Relaxed structures: CrNb2CN2

Films of CrNb2CN2 with (001) faces were cut to different thicknesses. Each has the bulk's composition, and bare surfaces. Indices refer to the conventional cell of the ordered crystal (Immm). The in-plane lattice was held at the bulk's, and all atoms relaxed.

The (001) surface of CrNb2CN2 (Immm), 4.6 Å film, spin-polarized, relaxed in PBEsol (Quantum ESPRESSO):
6
Lattice="4.2819 0 0 0 3.064 0 0 0 15.96" pbc="T T F"
N 2.141 1.532 6.503
Nb 0 1.532 6.591
C 0 0 7.98
Cr 2.141 0 7.98
Nb 0 1.532 9.369
N 2.141 1.532 9.457

The (001) surface of CrNb2CN2 (Immm), 9.2 Å film, spin-polarized, relaxed in PBEsol (Quantum ESPRESSO):
12
Lattice="4.2819 0 0 0 3.064 0 0 0 20.5569" pbc="T T F"
N 2.141 1.532 6.489
Nb 0 1.532 6.61
Cr 2.141 0 7.797
C 0 0 7.964
N 2.141 1.532 9.441
Nb 0 1.532 9.502
N 0 0 11.116
Nb 2.141 0 11.055
C 2.141 1.532 12.592
Cr 0 1.532 12.76
Nb 2.141 0 13.947
N 0 0 14.068

The (001) surface of CrNb2CN2 (Immm), 13.8 Å film, spin-polarized, relaxed in PBEsol (Quantum ESPRESSO):
18
Lattice="4.2819 0 0 0 3.064 0 0 0 25.1538" pbc="T T F"
N 2.141 1.532 6.478
Nb 0 1.532 6.6
Cr 2.141 0 7.804
C 0 0 7.955
N 2.141 1.532 9.43
Nb 0 1.532 9.473
N 0 0 11.129
Nb 2.141 0 11.1
Cr 0 1.532 12.577
C 2.141 1.532 12.577
N 0 0 14.025
Nb 2.141 0 14.054
Nb 0 1.532 15.681
N 2.141 1.532 15.724
C 0 0 17.199
Cr 2.141 0 17.349
Nb 0 1.532 18.554
N 2.141 1.532 18.676

The (001) surface of CrNb2CN2 (Immm), 18.4 Å film, spin-polarized, relaxed in PBEsol (Quantum ESPRESSO):
24
Lattice="4.2819 0 0 0 3.064 0 0 0 29.7507" pbc="T T F"
N 2.141 1.532 6.463
Nb 0 1.532 6.594
Cr 2.141 0 7.775
C 0 0 7.952
N 2.141 1.532 9.41
Nb 0 1.532 9.482
N 0 0 11.132
Nb 2.141 0 11.05
C 2.141 1.532 12.548
Cr 0 1.532 12.623
N 0 0 14.022
Nb 2.141 0 14.008
Nb 0 1.532 15.743
N 2.141 1.532 15.728
Cr 2.141 0 17.127
C 0 0 17.202
N 2.141 1.532 18.619
Nb 0 1.532 18.7
N 0 0 20.341
Nb 2.141 0 20.269
C 2.141 1.532 21.799
Cr 0 1.532 21.976
Nb 2.141 0 23.157
N 0 0 23.288
